Relaxed structures: TbAs

Biaxial strain was applied to TbAs in the (001) plane. Positive strain is tensile. The atoms and the rest of the lattice relaxed, so that the only stress is the imposed one.

TbAs (Fm-3m), -0.75% biaxial strain in the (001) plane, spin-polarized, relaxed in PBEsol (VASP):
{"group": "I4/mmm", "cell": {"a": 4.042, "c": 5.764}, "sites": [["As", "2a", 0, 0, 0], ["Tb", "2b", 0, 0, 0.5]]}

TbAs (Fm-3m), -1.5% biaxial strain in the (001) plane, spin-polarized, relaxed in PBEsol (VASP):
{"group": "I4/mmm", "cell": {"a": 4.011, "c": 5.769}, "sites": [["As", "2a", 0, 0, 0], ["Tb", "2b", 0, 0, 0.5]]}

TbAs (Fm-3m), -2.25% biaxial strain in the (001) plane, spin-polarized, relaxed in PBEsol (VASP):
{"group": "I4/mmm", "cell": {"a": 3.98, "c": 5.776}, "sites": [["As", "2a", 0, 0, 0], ["Tb", "2b", 0, 0, 0.5]]}

TbAs (Fm-3m), -2.25% biaxial strain in the (001) plane, other dimensions held, spin-polarized, relaxed in PBEsol (VASP):
{"group": "I4/mmm", "cell": {"a": 3.98, "c": 5.759}, "sites": [["As", "2a", 0, 0, 0], ["Tb", "2b", 0, 0, 0.5]]}
